Relaxed structures: ScAl4As5

In ScAl4As5, every As atom was replaced by P or Sb. Each began in the structure of ScAl4As5, and the atoms and the lattice relaxed within its symmetry.

ScAl4As5 (I-4), relaxed in HSE06 (our DFT code):
{"group": "I-4", "cell": {"a": 9.111, "c": 5.79}, "sites": [["Al", "8g", 0.1001, 0.8042, 0.2484], ["As", "2b", 0, 0, 0.5], ["As", "8g", 0.1055, 0.2914, 0.017], ["Sc", "2d", 0, 0.5, 0.75]]}

ScAl4As5 (I-4), relaxed in LDA (VASP):
{"group": "I-4", "cell": {"a": 9.03, "c": 5.743}, "sites": [["Al", "8g", 0.1006, 0.804, 0.2486], ["As", "2b", 0, 0, 0.5], ["As", "8g", 0.1044, 0.2929, 0.0154], ["Sc", "2d", 0, 0.5, 0.75]]}

ScAl4As5 (I-4), relaxed in r2SCAN+SOC (our DFT code):
{"group": "I-4", "cell": {"a": 9.103, "c": 5.784}, "sites": [["Al", "8g", 0.1001, 0.804, 0.2484], ["As", "2b", 0, 0, 0.5], ["As", "8g", 0.1054, 0.2916, 0.0166], ["Sc", "2d", 0, 0.5, 0.75]]}

ScAl4As5 (I-4), relaxed in B1WC (VASP):
{"group": "I-4", "cell": {"a": 9.053, "c": 5.754}, "sites": [["Al", "8g", 0.1003, 0.8042, 0.2486], ["As", "2b", 0, 0, 0.5], ["As", "8g", 0.1052, 0.2918, 0.0168], ["Sc", "2d", 0, 0.5, 0.75]]}

ScAl4P5 (I-4), relaxed in r2SCAN (our DFT code):
{"group": "I-4", "cell": {"a": 8.794, "c": 5.589}, "sites": [["Al", "8g", 0.0999, 0.8041, 0.2488], ["P", "2b", 0, 0, 0.5], ["P", "8g", 0.1061, 0.2903, 0.0181], ["Sc", "2d", 0, 0.5, 0.75]]}

ScAl4P5 (I-4), relaxed in LDA (VASP):
{"group": "I-4", "cell": {"a": 8.717, "c": 5.546}, "sites": [["Al", "8g", 0.1003, 0.8042, 0.2491], ["P", "2b", 0, 0, 0.5], ["P", "8g", 0.1053, 0.2913, 0.017], ["Sc", "2d", 0, 0.5, 0.75]]}

ScAl4P5 (I-4), relaxed in r2SCAN+SOC (our DFT code):
{"group": "I-4", "cell": {"a": 8.794, "c": 5.589}, "sites": [["Al", "8g", 0.0998, 0.8041, 0.2488], ["P", "2b", 0, 0, 0.5], ["P", "8g", 0.1061, 0.2903, 0.0181], ["Sc", "2d", 0, 0.5, 0.75]]}

ScAl4P5 (I-4), relaxed in B1WC (VASP):
{"group": "I-4", "cell": {"a": 8.743, "c": 5.558}, "sites": [["Al", "8g", 0.1, 0.8044, 0.2489], ["P", "2b", 0, 0, 0.5], ["P", "8g", 0.1059, 0.2905, 0.0182], ["Sc", "2d", 0, 0.5, 0.75]]}

ScAl4Sb5 (I-4), relaxed in r2SCAN (our DFT code):
{"group": "I-4", "cell": {"a": 9.892, "c": 6.29}, "sites": [["Al", "8g", 0.1006, 0.8042, 0.2484], ["Sb", "2b", 0, 0, 0.5], ["Sb", "8g", 0.1047, 0.2924, 0.0161], ["Sc", "2d", 0, 0.5, 0.75]]}

ScAl4Sb5 (I-4), relaxed in LDA (VASP):
{"group": "I-4", "cell": {"a": 9.791, "c": 6.236}, "sites": [["Al", "8g", 0.1012, 0.8044, 0.2485], ["Sb", "2b", 0, 0, 0.5], ["Sb", "8g", 0.1036, 0.2939, 0.015], ["Sc", "2d", 0, 0.5, 0.75]]}

ScAl4Sb5 (I-4), relaxed in r2SCAN+SOC (our DFT code):
{"group": "I-4", "cell": {"a": 9.891, "c": 6.289}, "sites": [["Al", "8g", 0.1006, 0.8042, 0.2484], ["Sb", "2b", 0, 0, 0.5], ["Sb", "8g", 0.1047, 0.2924, 0.016], ["Sc", "2d", 0, 0.5, 0.75]]}

ScAl4Sb5 (I-4), relaxed in B1WC (VASP):
{"group": "I-4", "cell": {"a": 9.816, "c": 6.248}, "sites": [["Al", "8g", 0.101, 0.8046, 0.2487], ["Sb", "2b", 0, 0, 0.5], ["Sb", "8g", 0.1044, 0.2926, 0.0167], ["Sc", "2d", 0, 0.5, 0.75]]}

ScAl4P5 (I-4), held on the lattice of ScAl4As5, relaxed in HSE06 (our DFT code):
{"group": "I-4", "cell": {"a": 9.111, "c": 5.789}, "sites": [["Al", "8g", 0.0992, 0.8036, 0.2479], ["P", "2b", 0, 0, 0.5], ["P", "8g", 0.1059, 0.2908, 0.0165], ["Sc", "2d", 0, 0.5, 0.75]]}

ScAl4P5 (I-4), held on the lattice of ScAl4As5, relaxed in PBEsol (our DFT code):
{"group": "I-4", "cell": {"a": 9.081, "c": 5.776}, "sites": [["Al", "8g", 0.0995, 0.8036, 0.2481], ["P", "2b", 0, 0, 0.5], ["P", "8g", 0.1054, 0.2916, 0.0155], ["Sc", "2d", 0, 0.5, 0.75]]}

ScAl4P5 (I-4), held on the lattice of ScAl4As5, relaxed in r2SCAN (our DFT code):
{"group": "I-4", "cell": {"a": 9.103, "c": 5.784}, "sites": [["Al", "8g", 0.0993, 0.8036, 0.248], ["P", "2b", 0, 0, 0.5], ["P", "8g", 0.1059, 0.2908, 0.0165], ["Sc", "2d", 0, 0.5, 0.75]]}

ScAl4P5 (I-4), held on the lattice of ScAl4As5, relaxed in LDA (VASP):
{"group": "I-4", "cell": {"a": 9.03, "c": 5.743}, "sites": [["Al", "8g", 0.0996, 0.8035, 0.2484], ["P", "2b", 0, 0, 0.5], ["P", "8g", 0.1052, 0.2919, 0.015], ["Sc", "2d", 0, 0.5, 0.75]]}

ScAl4P5 (I-4), held on the lattice of ScAl4As5, relaxed in r2SCAN+SOC (our DFT code):
{"group": "I-4", "cell": {"a": 9.103, "c": 5.784}, "sites": [["Al", "8g", 0.0993, 0.8036, 0.248], ["P", "2b", 0, 0, 0.5], ["P", "8g", 0.1059, 0.2908, 0.0165], ["Sc", "2d", 0, 0.5, 0.75]]}

ScAl4P5 (I-4), held on the lattice of ScAl4As5, relaxed in B1WC (VASP):
{"group": "I-4", "cell": {"a": 9.053, "c": 5.754}, "sites": [["Al", "8g", 0.0994, 0.8037, 0.2482], ["P", "2b", 0, 0, 0.5], ["P", "8g", 0.1058, 0.291, 0.0164], ["Sc", "2d", 0, 0.5, 0.75]]}
